Monoclinic Hf3ZrN2 from first principles

Hf3ZrN2 was built from Hf3ZrN2 (Amm2; itself made from Hf2N by substitution) by rearranging the Zr and Hf atoms into a pattern of space group Cc.

We optimised the atoms and lattice with plane-wave PBE, keeping the symmetry. We then ran r2SCAN on the result. For comparison we relaxed it with the machine-learned potential SevenNet-l3i5.

Computing times, on virtual CPUs of a shared Intel Xeon (Granite Rapids) server
Method | k-points | One run
PBE | 6×6×6 | 3.2 min on 2 CPUs
r2SCAN | 6×6×6 | 6.1 min on 2 CPUs
SevenNet-l3i5 | n/a | under 1 s on 1 CPU
One run is the wall time to compute the 12-atom cell from scratch, at fixed geometry with those k-points, plus any analysis of its bands, orbitals and charges, which differs between methods.

A machine-learned potential finds that this structure, once disturbed, distorts and gains at least 6 meV per atom. The density of states is a broadened average over interpolated bands, and can be 20% or more from the value at the Fermi level itself. The k-mesh alone can make changes of about 3% in the density of states, so its trend here is hardly resolved.

The crystal is monoclinic (Cc). Its primitive cell in POSCAR format:
Hf3ZrN2
1.0
3.2735 -3.7864 3.8143
-3.2738 3.8077 3.7796
-3.2735 -3.7861 3.8146
N Zr Hf
4 2 6
Direct
0.0028 0.0057 0.0016
0.5074 0.0023 0.5005
0.7529 0.5023 0.746
0.2518 0.5057 0.2506
0.0481 0.7972 0.7512
0.5022 0.2972 0.2053
0.5496 0.7985 0.2509
0.0025 0.2985 0.7038
0.504 0.7076 0.7967
0.0044 0.709 0.295
0.4567 0.2076 0.7494
0.9584 0.209 0.249

Formation energy (eV/atom): PBE gives −1.207, SevenNet-l3i5 gives −1.272
Volume per atom (Å³): PBE gives 15.73, SevenNet-l3i5 gives 15.76
Bulk modulus (GPa): SevenNet-l3i5 gives 176
Density of states within 0.4 eV of E_F (states/eV per atom): PBE gives 0.44, r2SCAN gives 0.39

It has no band gap in PBE, and the states at the Fermi level are mainly Hf d and Zr d.

At 0 K, SevenNet-l3i5 finds no imaginary vibration at the zone centre.